Na4SiCN4 (C2/m)

Na4SiCN4 was modelled from Na2CN2 (C2/m) by replacing 50% of the C by Si in an ordered pattern.

We optimised the atoms and lattice with plane-wave PBEsol in VASP, keeping the symmetry. We then ran the hybrid HSE06 (Quantum ESPRESSO), r2SCAN (Quantum ESPRESSO) and TASK (VASP) on the result.

Computing times, on virtual CPUs of a shared Intel Xeon server
Method | k-points | One run
PBEsol (VASP) | 5×5×5 | not given
r2SCAN (Quantum ESPRESSO) | 5×5×5 | 2.5 min on 12 CPUs
TASK (VASP) | 5×5×5 | not given
HSE06 (Quantum ESPRESSO) | 3×3×3 | 8.3 min on 16 CPUs
HSE12s (VASP) | 3×3×3 | not given
One run is the wall time to compute the 10-atom cell from scratch, at fixed geometry with those k-points, plus any analysis of its bands, orbitals and charges, which differs between methods. Semilocal runs correct the energies, forces and stresses of HSE12s (VASP) for a coarse k-mesh, and a single run's time leaves them out.

The formation energy's elemental references include diamond-cubic C. TASK is a meta-GGA for band gaps, whose exchange depends strongly on the kinetic energy density, with LDA correlation.

The crystal is monoclinic (C2/m). Its primitive cell in extended XYZ format, in Å:
10
Lattice="-3.5083 -3.5557 0 3.5748 -3.5271 0.0491 1.2671 2.2584 5.6717" pbc="T T T"
Si 0 0 0
C 0.033 -3.541 0.025
N 3.315 -3.271 1.613
N -0.257 -3.255 1.202
N 1.59 -1.569 4.519
N -1.981 -1.554 4.108
Na -0.241 0.238 3.902
Na -0.274 -3.238 3.768
Na 1.607 -1.586 1.953
Na 1.575 -5.062 1.819

Property | Method and value
Band gap (eV) | PBEsol gives 1.13, HSE06 gives 2.25, r2SCAN gives 1.52, TASK gives 2.55
Formation energy (eV/atom) | PBEsol gives −0.308
Volume per atom (Å³) | PBEsol gives 14.24
Bulk modulus (GPa) | PBEsol gives 41
Harmonic-mean electron mass (m_e) | PBEsol gives 0.573, r2SCAN gives 0.563, TASK gives 0.740
Harmonic-mean hole mass (m_e) | TASK gives 2.63
Shear modulus (GPa) | PBEsol gives 19

In PBEsol the gap is indirect; the valence edge is mainly N p. Local-orbital LDA in the program SIESTA disagrees on the formation energy, giving −0.550 eV/atom.

At 0 K, PBEsol finds no imaginary vibration at the zone centre. The machine-learned potential SevenNet-0 relaxes the crystal into a higher symmetry, or very nearly so. Its PBEsol energy of mixing from Na2CN2 and Na2SiN2 in the C2/m structure is +27 meV/atom.